Magnetic moments of ErNiPb (Pnma)

The starting structure is Materials Project mp-1213066.

VASP relaxed the atoms and the lattice in PBE, with PBE PAW potentials (Ni_pv, Er_3, Pb_d), a 520 eV cutoff, Gaussian smearing of 0.1 eV and 4×6×4 k-points along the computed cell's own vectors. The spins are collinear and spin–orbit coupling is left out, so no moment has an orbital part. An atom's moment is the part within a sphere round it, so the atoms' moments needn't add up to the cell's.

Computing times, on virtual CPUs of a shared Intel Xeon server
Method | k-points | Work | Runs | Total CPU time
PBE (VASP) | 4×6×4 | 1 cell of 12 atoms, relaxed | 6 | 14 h
A total includes any relaxation, mostly from another method's geometry, and further runs for band edges, spin states, other properties or references, whose cells and meshes can differ.

The 4f electrons of Er are frozen in the core, as in Er³⁺, so no computed moment includes theirs. By Hund's rules the free ion has 9 μB, from spin and orbit together, and a crystal's field can lower that. The PBE formation energy is against the pure elements, each relaxed by the same method, and has no fitted corrections. In a test on known compounds, such values lay typically 0.05 eV per atom from measured enthalpies, and over 0.18 in one case of ten. It doesn't show whether the crystal is stable against other compounds.

The crystal is orthorhombic, Pnma (No. 62), with a = 7.112 Å, b = 4.529 Å, c = 7.802 Å. These and the sites are of the conventional cell, and the computed one has 12 atoms.

Element | Site | Position | Spin moment in PBE, without the 4f electrons of Er (μB)
Ni | 4c | 0.2159, 3/4, 0.0843 | 0.00
Er | 4c | 0.0117, 1/4, 0.3001 | 0.00
Pb | 4c | 0.1878, 1/4, 0.9137 | 0.00

Net spin moment of the 12-atom cell, without the 4f electrons of Er: PBE gives 0.00 μB
Formation energy: PBE gives −0.404 eV/atom
Volume: PBE gives 20.95 Å³ per atom

In PBE the state given has no atom with a moment of 0.1 μB or more, and no gap or one of under 0.1 eV. Its spins started with sizes of 1.5 μB on Ni. The crystal was first relaxed from a start with parallel spins, and two other patterns of signs were then tried at that geometry. Both ended with much the same moments as the first. An order that wasn't tried may lie lower. The relaxation kept the symmetry of the atoms and their starting spins. Any distortions of under 0.02 Å were then averaged out.